ScZr4Sn (Cmmm)

This crystal was derived from ScZr4In (Cmmm) by replacing In by Mg, then replacing Mg by Sn.

We optimised the atoms and lattice with plane-wave r2SCAN, keeping the symmetry. For comparison we relaxed it with the hybrid HSE12s and PBEsol.

Computing times, on virtual CPUs of a shared Intel Xeon server
Method | k-points | One run
r2SCAN | 9×9×9 | 3.7 min on 1 CPU
PBEsol | 9×9×9 | 2.5 min on 1 CPU
HSE12s | 7×7×7 | 85 s on 6 CPUs
One run is the wall time to compute the 6-atom cell from scratch, at fixed geometry with those k-points, plus any analysis of its bands, orbitals and charges, which differs between methods.

HSE12s tends to make a metal's bands too wide and its moments too large, so a GGA is often nearer to measurement. HSE12s is a refit of the screened hybrid HSE06, with more exact exchange of half the range. The density of states is a broadened average over interpolated bands, and can be 20% or more from the value at the Fermi level itself.

Orthorhombic, Cmmm (No. 65), with a = 4.396 Å, b = 14.498 Å, c = 4.318 Å
Sc 2a (0, 0, 0)
Zr 4i (0, 0.3313, 0), 4j (0, 0.1716, 1/2)
Sn 2c (0, 1/2, 1/2)

Property | r2SCAN | HSE12s | PBEsol
Formation energy (eV/atom) | −0.295 | n/a | −0.306
Volume per atom (Å³) | 22.93 | 23.10 | 21.95
Bulk modulus (GPa) | n/a | n/a | 91
Density of states at E_F (states/eV per atom) | 1.06 | 0.85 | 1.14
Shear modulus (GPa) | n/a | n/a | 38
Debye temperature from elasticity (K) | n/a | n/a | 282
Highest phonon at Γ (cm⁻¹) | 213 | n/a | 218

It has no band gap in r2SCAN, and the states at the Fermi level are mainly Zr d and Sc d. It has none in HSE12s either. The machine-learned potential PET-OMat-S has no result, as it relaxes the parent to another structure.

At 0 K, r2SCAN finds no imaginary vibration at the zone centre.